Computed properties of CuGaSTe (P-3m1)

This crystal was built from InGaSTe (P-3m1; itself made from GaS by substitution) by replacing In by Cu.

We optimised the atoms and lattice with plane-wave r2SCAN+D3(BJ) in our DFT code, keeping the symmetry. For comparison we relaxed it with the hybrid HSE06+D3(BJ) (our DFT code), rVV10 (our DFT code) and LDA (VASP).

Computing times, on virtual CPUs of a shared AMD EPYC server
Method | k-points | One run
r2SCAN+D3(BJ) (our DFT code) | 11×11×2 | 48 s on 1 CPU
rVV10 (our DFT code) | 11×11×2 | 32 s on 1 CPU
LDA (VASP) | 11×11×2 | not given
HISS+SOC (our DFT code) | 6×6×1 | 1.9 min on 4 CPUs
HSE06+D3(BJ) (our DFT code) | 10×10×2 | 43 s on 6 CPUs
One run is the wall time to compute the 8-atom cell from scratch, at fixed geometry with those k-points, plus any analysis of its bands, orbitals and charges, which differs between methods.

A machine-learned potential finds that this structure, once disturbed, distorts and gains at least 199 meV per atom. The formation energy's elemental references include the S8 molecule. HSE06+D3(BJ) (our DFT code): In tests on layered crystals, this functional made a layer's own lattice about 1% too small, and put the layers about 3% too close. HSE06+D3(BJ) tends to make a metal's bands too wide and its moments too large, so a GGA is often nearer to measurement. The density of states is a broadened average over interpolated bands, and can be 20% or more from the value at the Fermi level itself.

Trigonal, P-3m1 (No. 164), with a = 3.686 Å, c = 15.598 Å
S 2d (2/3, 1/3, 0.4038)
Ga 2d (1/3, 2/3, 0.3380)
Cu 2d (1/3, 2/3, 0.1865)
Te 2d (2/3, 1/3, 0.1030)

Property | r2SCAN+D3(BJ) | HSE06+D3(BJ) | rVV10 | LDA
Formation energy (eV/atom) | −0.147 | −0.088 | −0.156 | −0.116
Volume per atom (Å³) | 22.94 | 21.28 | 24.20 | 21.55
Bulk modulus (GPa) | n/a | n/a | 30 | n/a
Density of states at E_F (states/eV per atom) | 0.62 | 0.54 | 0.69 | 0.60
Shear modulus (GPa) | n/a | n/a | 7 | n/a
Highest phonon at Γ (cm⁻¹) | 321 | 342 | 298 | n/a

It has no band gap in r2SCAN+D3(BJ). It has none in HSE06+D3(BJ) either.

At 0 K, r2SCAN+D3(BJ) finds no imaginary vibration at the zone centre.